Relaxed structures: Pb3Mg2Se2Te3

In Pb3Mg2Se2Te3, a fraction x of the Pb atoms was replaced by Sn. Every composition used one cell of 10 atoms with 3 of these sites, and the atoms and the lattice relaxed.

Pb3Mg2Se2Te3 (Immm), unstable to distortion according to a learned potential, relaxed in HSE06 (VASP):
{"group": "Immm", "cell": {"a": 4.23, "b": 6.335, "c": 21.832}, "sites": [["Mg", "4j", 0, 0.5, 0.2892], ["Pb", "2b", 0, 0.5, 0.5], ["Pb", "4j", 0, 0.5, 0.1106], ["Se", "4i", 0, 0, 0.2873], ["Te", "2c", 0, 0, 0.5], ["Te", "4i", 0, 0, 0.1138]]}

SnPb2Mg2Se2Te3 (Imm2), unstable to distortion according to a learned potential, relaxed in PBEsol (VASP):
{"group": "Imm2", "cell": {"a": 4.204, "b": 6.23, "c": 21.493}, "sites": [["Mg", "2b", 0, 0.5, 0.2897], ["Mg", "2b", 0, 0.5, 0.7117], ["Pb", "2b", 0, 0.5, 0.1082], ["Pb", "2b", 0, 0.5, 0.5001], ["Se", "2a", 0, 0, 0.291], ["Se", "2a", 0, 0, 0.7116], ["Sn", "2b", 0, 0.5, 0.8897], ["Te", "2a", 0, 0, 0.1146], ["Te", "2a", 0, 0, 0.4965], ["Te", "2a", 0, 0, 0.8871]]}

SnPb2Mg2Se2Te3 (Imm2), unstable to distortion according to a learned potential, relaxed in r2SCAN (VASP):
{"group": "Imm2", "cell": {"a": 4.224, "b": 6.308, "c": 21.785}, "sites": [["Mg", "2b", 0, 0.5, 0.2893], ["Mg", "2b", 0, 0.5, 0.712], ["Pb", "2b", 0, 0.5, 0.1088], ["Pb", "2b", 0, 0.5, 0.4997], ["Se", "2a", 0, 0, 0.29], ["Se", "2a", 0, 0, 0.7125], ["Sn", "2b", 0, 0.5, 0.8896], ["Te", "2a", 0, 0, 0.1152], ["Te", "2a", 0, 0, 0.4966], ["Te", "2a", 0, 0, 0.8864]]}

Sn2PbMg2Se2Te3 (Immm), unstable to distortion according to a learned potential, relaxed in PBEsol (VASP):
{"group": "Immm", "cell": {"a": 4.195, "b": 6.188, "c": 21.351}, "sites": [["Mg", "4j", 0, 0.5, 0.2885], ["Pb", "2b", 0, 0.5, 0.5], ["Se", "4i", 0, 0, 0.2914], ["Sn", "4j", 0, 0.5, 0.1085], ["Te", "2c", 0, 0, 0.5], ["Te", "4i", 0, 0, 0.1141]]}

Sn2PbMg2Se2Te3 (Immm), unstable to distortion according to a learned potential, relaxed in r2SCAN (VASP):
{"group": "Immm", "cell": {"a": 4.215, "b": 6.262, "c": 21.635}, "sites": [["Mg", "4j", 0, 0.5, 0.2882], ["Pb", "2b", 0, 0.5, 0.5], ["Se", "4i", 0, 0, 0.2904], ["Sn", "4j", 0, 0.5, 0.1088], ["Te", "2c", 0, 0, 0.5], ["Te", "4i", 0, 0, 0.1146]]}

Sn3Mg2Se2Te3 (Immm), unstable to distortion according to a learned potential, relaxed in PBEsol (VASP):
{"group": "Immm", "cell": {"a": 4.195, "b": 6.142, "c": 21.196}, "sites": [["Mg", "4j", 0, 0.5, 0.2895], ["Se", "4i", 0, 0, 0.2907], ["Sn", "2b", 0, 0.5, 0.5], ["Sn", "4j", 0, 0.5, 0.1082], ["Te", "2c", 0, 0, 0.5], ["Te", "4i", 0, 0, 0.111]]}

Sn3Mg2Se2Te3 (Immm), unstable to distortion according to a learned potential, relaxed in r2SCAN (VASP):
{"group": "Immm", "cell": {"a": 4.215, "b": 6.211, "c": 21.473}, "sites": [["Mg", "4j", 0, 0.5, 0.289], ["Se", "4i", 0, 0, 0.2897], ["Sn", "2b", 0, 0.5, 0.5], ["Sn", "4j", 0, 0.5, 0.1083], ["Te", "2c", 0, 0, 0.5], ["Te", "4i", 0, 0, 0.1115]]}
